Relaxed structures: Au5AgGa2

In Au5AgGa2, one Ag atom in 4 was replaced by Cu or Pd. All runs used one cell of 32 atoms, in which the atoms and the lattice relaxed.

Au5AgGa2 (I4/mcm), relaxed in r2SCAN+D3(BJ)-ATM:
{"group": "I4/mcm", "cell": {"a": 7.052, "c": 10.984}, "sites": [["Ag", "4a", 0, 0, 0.25], ["Au", "4c", 0, 0, 0], ["Au", "16l", 0.1481, 0.3519, 0.3425], ["Ga", "8h", 0.1505, 0.3495, 0]]}

Au5AgGa2 (I4/mcm), relaxed in HSE06:
{"group": "I4/mcm", "cell": {"a": 7.092, "c": 10.995}, "sites": [["Ag", "4a", 0, 0, 0.25], ["Au", "4c", 0, 0, 0], ["Au", "16l", 0.1475, 0.3525, 0.3428], ["Ga", "8h", 0.151, 0.349, 0]]}

Cu substituting for Ag in Au5AgGa2 (I4/mcm), 1 in 4, relaxed in r2SCAN:
{"group": "P422", "cell": {"a": 7.051, "c": 10.982}, "sites": [["Ag", "1b", 0, 0, 0.5], ["Ag", "1c", 0.5, 0.5, 0], ["Ag", "1d", 0.5, 0.5, 0.5], ["Au", "2g", 0, 0, 0.2382], ["Au", "2h", 0.5, 0.5, 0.2492], ["Au", "8p", 0.1438, 0.344, 0.0908], ["Au", "8p", 0.1476, 0.3504, 0.4072], ["Cu", "1a", 0, 0, 0], ["Ga", "8p", 0.1512, 0.352, 0.7501]]}

Cu substituting for Ag in Au5AgGa2 (I4/mcm), 1 in 4, relaxed in PBEsol:
{"group": "P422", "cell": {"a": 7.007, "c": 10.824}, "sites": [["Ag", "1b", 0, 0, 0.5], ["Ag", "1c", 0.5, 0.5, 0], ["Ag", "1d", 0.5, 0.5, 0.5], ["Au", "2g", 0, 0, 0.2395], ["Au", "2h", 0.5, 0.5, 0.2495], ["Au", "8p", 0.1444, 0.3448, 0.0907], ["Au", "8p", 0.1478, 0.3506, 0.4076], ["Cu", "1a", 0, 0, 0], ["Ga", "8p", 0.1508, 0.3519, 0.7502]]}

Cu substituting for Ag in Au5AgGa2 (I4/mcm), 1 in 4, relaxed in r2SCAN+D3(BJ)-ATM:
{"group": "P422", "cell": {"a": 7.027, "c": 10.94}, "sites": [["Ag", "1b", 0, 0, 0.5], ["Ag", "1c", 0.5, 0.5, 0], ["Ag", "1d", 0.5, 0.5, 0.5], ["Au", "2g", 0, 0, 0.2386], ["Au", "2h", 0.5, 0.5, 0.2493], ["Au", "8p", 0.144, 0.344, 0.0909], ["Au", "8p", 0.1478, 0.3502, 0.4072], ["Cu", "1a", 0, 0, 0], ["Ga", "8p", 0.1508, 0.3523, 0.7501]]}

Cu substituting for Ag in Au5AgGa2 (I4/mcm), 1 in 4, relaxed in HSE06:
{"group": "P422", "cell": {"a": 7.072, "c": 10.938}, "sites": [["Ag", "1b", 0, 0, 0.5], ["Ag", "1c", 0.5, 0.5, 0], ["Ag", "1d", 0.5, 0.5, 0.5], ["Au", "2g", 0, 0, 0.2397], ["Au", "2h", 0.5, 0.5, 0.2497], ["Au", "8p", 0.1437, 0.3451, 0.0913], ["Au", "8p", 0.1473, 0.3513, 0.4068], ["Cu", "1a", 0, 0, 0], ["Ga", "8p", 0.1513, 0.3514, 0.7504]]}

Pd substituting for Ag in Au5AgGa2 (I4/mcm), 1 in 4, relaxed in r2SCAN:
{"group": "P422", "cell": {"a": 7.07, "c": 10.99}, "sites": [["Ag", "1b", 0, 0, 0.5], ["Ag", "1c", 0.5, 0.5, 0], ["Ag", "1d", 0.5, 0.5, 0.5], ["Au", "2g", 0, 0, 0.2489], ["Au", "2h", 0.5, 0.5, 0.2493], ["Au", "8p", 0.1467, 0.3496, 0.0922], ["Au", "8p", 0.148, 0.3517, 0.4073], ["Ga", "8p", 0.1506, 0.3497, 0.751], ["Pd", "1a", 0, 0, 0]]}

Pd substituting for Ag in Au5AgGa2 (I4/mcm), 1 in 4, relaxed in PBEsol:
{"group": "P422", "cell": {"a": 7.025, "c": 10.834}, "sites": [["Ag", "1b", 0, 0, 0.5], ["Ag", "1c", 0.5, 0.5, 0], ["Ag", "1d", 0.5, 0.5, 0.5], ["Au", "2g", 0, 0, 0.2494], ["Au", "2h", 0.5, 0.5, 0.2495], ["Au", "8p", 0.1471, 0.3496, 0.0919], ["Au", "8p", 0.1482, 0.3515, 0.4076], ["Ga", "8p", 0.1501, 0.3501, 0.751], ["Pd", "1a", 0, 0, 0]]}

Pd substituting for Ag in Au5AgGa2 (I4/mcm), 1 in 4, relaxed in r2SCAN+D3(BJ)-ATM:
{"group": "P422", "cell": {"a": 7.049, "c": 10.941}, "sites": [["Ag", "1b", 0, 0, 0.5], ["Ag", "1c", 0.5, 0.5, 0], ["Ag", "1d", 0.5, 0.5, 0.5], ["Au", "2g", 0, 0, 0.2492], ["Au", "2h", 0.5, 0.5, 0.2494], ["Au", "8p", 0.1469, 0.3495, 0.0922], ["Au", "8p", 0.1482, 0.3515, 0.4072], ["Ga", "8p", 0.1503, 0.35, 0.751], ["Pd", "1a", 0, 0, 0]]}

Pd substituting for Ag in Au5AgGa2 (I4/mcm), 1 in 4, relaxed in HSE06:
{"group": "P422", "cell": {"a": 7.097, "c": 10.92}, "sites": [["Ag", "1b", 0, 0, 0.5], ["Ag", "1c", 0.5, 0.5, 0], ["Ag", "1d", 0.5, 0.5, 0.5], ["Au", "2g", 0, 0, 0.2489], ["Au", "2h", 0.5, 0.5, 0.2495], ["Au", "8p", 0.1464, 0.3497, 0.0925], ["Au", "8p", 0.1478, 0.352, 0.4067], ["Ga", "8p", 0.1505, 0.3497, 0.7513], ["Pd", "1a", 0, 0, 0]]}
